Relaxed structures from a DFT study of SiGe (F-43m) with Tl on 6.25% of the Ge sites (1.5×10²¹ cm⁻³); ordered alloy, periodic array of neutral dopants, at the undoped r2SCAN lattice

They can include metastable forms, forms that only their symmetry keeps from distorting, and reference structures, such as a clean host or a free molecule. Many lattices were held, and may come from another functional.

A doped cell (Ge15TlSi16), relaxed in r2SCAN on the undoped crystal's lattice:
{"group": "I-43m", "cell": {"a": 11.094}, "sites": [["Ge", "6b", 0, 0, 0.5], ["Ge", "24g", 0.0009, 0.252, 0.252], ["Si", "8c", 0.1318, 0.1318, 0.1318], ["Si", "24g", 0.1236, 0.1236, 0.6254], ["Tl", "2a", 0, 0, 0]]}
